Relaxed structures: WMoO6

In WMoO6, one W atom in 4 was replaced by Nb or Ta. All runs used one cell of 32 atoms, in which the atoms and the lattice relaxed.

Nb substituting for W in WMoO6 (P4mm), 1 in 4, spin-polarized, relaxed in PBE (Quantum ESPRESSO):
{"group": "I4mm", "cell": {"a": 10.692, "c": 8.186}, "sites": [["Mo", "8c", 0.2494, 0.2494, 0.9594], ["Nb", "2a", 0, 0, 0.0442], ["O", "2a", 0, 0, 0.2609], ["O", "2a", 0, 0, 0.75], ["O", "4b", 0, 0.5, 0.2501], ["O", "8c", 0.1257, 0.1257, 0.5022], ["O", "8c", 0.1292, 0.1292, 0.001], ["O", "8c", 0.2496, 0.2496, 0.2504], ["O", "16e", 0.124, 0.3745, 0.4982], ["W", "2a", 0, 0, 0.5357], ["W", "4b", 0, 0.5, 0.0356]]}

Ta substituting for W in WMoO6 (P4mm), 1 in 4, relaxed in PBE (Quantum ESPRESSO):
{"group": "I4mm", "cell": {"a": 10.705, "c": 8.133}, "sites": [["Mo", "8c", 0.2496, 0.2496, 0.9604], ["O", "2a", 0, 0, 0.2633], ["O", "2a", 0, 0, 0.7504], ["O", "4b", 0, 0.5, 0.251], ["O", "8c", 0.126, 0.126, 0.5035], ["O", "8c", 0.129, 0.129, 0.9995], ["O", "8c", 0.2487, 0.2487, 0.2499], ["O", "16e", 0.1241, 0.3745, 0.4985], ["Ta", "2a", 0, 0, 0.0407], ["W", "2a", 0, 0, 0.5331], ["W", "4b", 0, 0.5, 0.0348]]}
